Hexagonal PuSb from first principles

PuSb was derived from PuSb (Pm-3m) by relaxing it anew from the NiAs type structure.

Method
The geometry is from PBEsol (our DFT code, 420 eV cutoff) under symmetry constraints. Single-point runs followed with the hybrid HSE06 (our DFT code).

Computing times, on virtual CPUs of a shared AMD EPYC server
Method | k-points | One run
PBEsol (our DFT code) | 9×9×5 | 53 s on 1 CPU
TM (VASP) | 9×9×5 | not given
r2SCAN (VASP) | 9×9×5 | not given
HSE06 (our DFT code) | 7×7×4 | 5.4 min on 6 CPUs
One run is the wall time to compute the 4-atom cell from scratch, at fixed geometry with those k-points, plus any analysis of its bands, orbitals and charges, which differs between methods.

In compounds of U, Np and Pu the orbital moment opposes the spin and is usually the larger, so a spin moment doesn't compare with a measured moment. Several 5f metals to which DFT gives moments, such as δ-Pu and UAl2, really have no magnetic order. Spin-orbit coupling is strong in a 5f shell, and a method leaves it out unless its name or settings say otherwise. Energies that count from Pu use its fcc form with parallel spins, and not the stable α phase. PBEsol: Without a Hubbard U, the 5f levels lie too near the Fermi level, and PBEsol's volumes for magnetic 5f compounds are typically 4 to 5% below the measured ones. HSE06: A partly filled 5f shell can settle in one of several states, which need not be the lowest, nor the same in every cell. HSE06 tends to make a metal's bands too wide and its moments too large, so a GGA is often nearer to measurement. Bulk PuSb (NiAs type) was computed with parallel spins. At its relaxed geometry under PBEsol, the lower of two antiparallel starts ends about 100 meV per magnetic atom higher, and no other order was tried.

Structure
The crystal is hexagonal, P63/mmc (No. 194), with a = 4.396 Å, c = 7.172 Å. Its sites are Pu 2a (0, 0, 0); Sb 2c (1/3, 2/3, 1/4).

Properties
Property | PBEsol | HSE06
Formation energy (eV/atom) | −0.602 | n/a
Spin moment per atom (μB) | 2.51 | 2.51
Volume per atom (Å³) | 30.00 | n/a
Bulk modulus (GPa) | 58 | n/a

It has no band gap in PBEsol, and the states at the Fermi level are mainly Pu f. It has none in HSE06 either. In VASP, PBEsol gives a formation energy of −0.550 eV/atom. r2SCAN in the program VASP disagrees on the formation energy, giving −0.968 eV/atom. LDA in the program VASP disagrees on the formation energy, giving −0.416 eV/atom.

Stability
At 0 K, PBEsol finds no imaginary vibration at the zone centre. In PBEsol another structure, of space group P4/mmm, lies 152 meV/atom lower.